Relaxed structures: Mg4Pt2Ag

Films of Mg4Pt2Ag were cut with (0001) or (10-11) faces. Each has the bulk's composition, and bare surfaces. Indices refer to the conventional cell of the ordered crystal (R-3m). The in-plane lattice was held at the bulk's, and all atoms relaxed.

Mg4Pt2Ag (R-3m), relaxed in LDA+SOC (our DFT code):
{"group": "R-3m", "cell": {"a": 4.442, "c": 21.08}, "sites": [["Ag", "3a", 0, 0, 0], ["Mg", "6c", 0, 0, 0.1309], ["Mg", "6c", 0, 0, 0.3857], ["Pt", "6c", 0, 0, 0.2561]]}

The (0001) surface of Mg4Pt2Ag (R-3m), 14.2 Å film, relaxed in r2SCAN (our DFT code):
14
Lattice="4.5114 0 0 -2.2557 3.907 0 0 0 25.7066" pbc="T T F"
Mg 2.256 1.302 6.584
Pt 0 0 7.608
Mg 0 2.605 8.171
Ag 2.256 1.302 9.314
Mg 0 0 10.364
Pt 0 2.605 10.953
Mg 2.256 1.302 12.092
Mg 0 2.605 13.614
Pt 2.256 1.302 14.754
Mg 0 0 15.342
Ag 0 2.605 16.392
Mg 2.256 1.302 17.536
Pt 0 0 18.099
Mg 0 2.605 19.123

The (0001) surface of Mg4Pt2Ag (R-3m), 14.2 Å film, relaxed in PBEsol (VASP):
14
Lattice="4.4974 0 0 -2.2487 3.8948 0 0 0 25.7066" pbc="T T F"
Mg 2.249 1.298 6.601
Pt 0 0 7.633
Mg 0 2.597 8.193
Ag 2.249 1.298 9.326
Mg 0 0 10.379
Pt 0 2.597 10.95
Mg 2.249 1.298 12.095
Mg 0 2.597 13.612
Pt 2.249 1.298 14.757
Mg 0 0 15.328
Ag 0 2.597 16.38
Mg 2.249 1.298 17.513
Pt 0 0 18.073
Mg 0 2.597 19.106

The (0001) surface of Mg4Pt2Ag (R-3m), 14.2 Å film, relaxed in LDA+SOC (our DFT code):
14
Lattice="4.4414 0 0 -2.2207 3.8463 0 0 0 25.7066" pbc="T T F"
Mg 2.221 1.282 6.671
Pt 0 0 7.704
Mg 0 2.564 8.243
Ag 2.221 1.282 9.368
Mg 0 0 10.412
Pt 0 2.564 10.969
Mg 2.221 1.282 12.104
Mg 0 2.564 13.603
Pt 2.221 1.282 14.738
Mg 0 0 15.295
Ag 0 2.564 16.339
Mg 2.221 1.282 17.464
Pt 0 0 18.003
Mg 0 2.564 19.036

The (10-11) surface of Mg4Pt2Ag (R-3m), 11.5 Å film, relaxed in r2SCAN (our DFT code):
21
Lattice="7.6058 0.0023 0 -1.3393 4.3081 0 0 0 23.621" pbc="T T F"
Mg 4.969 3.907 6.518
Pt 1.118 0.348 7.221
Mg 3.592 1.117 7.578
Ag 6.275 1.951 7.879
Mg 1.246 2.749 8.392
Pt 3.779 3.537 8.835
Mg 0.145 0.045 9.526
Mg 4.831 1.502 10.289
Pt -0.225 2.292 10.89
Mg 2.292 3.075 11.23
Ag 4.926 3.894 11.811
Mg 1.293 0.402 12.391
Pt 3.81 1.184 12.731
Mg 6.36 1.977 13.332
Mg 3.44 3.432 14.095
Pt 6.072 4.25 14.786
Mg 2.339 0.727 15.229
Ag 4.915 1.528 15.742
Mg -0.007 2.36 16.043
Pt 2.467 3.129 16.4
Mg 4.882 3.88 17.103

The (10-11) surface of Mg4Pt2Ag (R-3m), 11.5 Å film, relaxed in PBEsol (VASP):
21
Lattice="7.5741 -0.0002 0 -1.3351 4.2946 0 0 0 23.621" pbc="T T F"
Mg 4.945 3.892 6.511
Pt 1.104 0.343 7.226
Mg 3.578 1.112 7.576
Ag 6.256 1.945 7.903
Mg 1.243 2.741 8.401
Pt 3.778 3.529 8.837
Mg 0.146 0.045 9.534
Mg 4.802 1.493 10.288
Pt -0.234 2.282 10.894
Mg 2.282 3.064 11.229
Ag 4.904 3.879 11.811
Mg 1.287 0.4 12.392
Pt 3.803 1.182 12.727
Mg 6.341 1.971 13.334
Mg 3.423 3.419 14.087
Pt 6.03 4.229 14.785
Mg 2.326 0.723 15.22
Ag 4.887 1.519 15.718
Mg -0.009 2.352 16.045
Pt 2.465 3.121 16.395
Mg 4.863 3.867 17.11

The (10-11) surface of Mg4Pt2Ag (R-3m), 11.5 Å film, relaxed in LDA+SOC (our DFT code):
21
Lattice="7.4818 0.0004 0 -1.3185 4.2411 0 0 0 23.621" pbc="T T F"
Mg 4.899 3.849 6.563
Pt 1.089 0.339 7.286
Mg 3.537 1.1 7.623
Ag 6.185 1.923 7.955
Mg 1.234 2.709 8.445
Pt 3.748 3.491 8.864
Mg 0.149 0.046 9.57
Mg 4.743 1.474 10.302
Pt -0.233 2.253 10.91
Mg 2.257 3.027 11.232
Ag 4.845 3.832 11.811
Mg 1.269 0.394 12.389
Pt 3.759 1.169 12.712
Mg 6.265 1.948 13.319
Mg 3.377 3.375 14.051
Pt 5.941 4.173 14.757
Mg 2.292 0.712 15.176
Ag 4.822 1.499 15.666
Mg -0.011 2.322 15.998
Pt 2.437 3.083 16.335
Mg 4.79 3.815 17.058
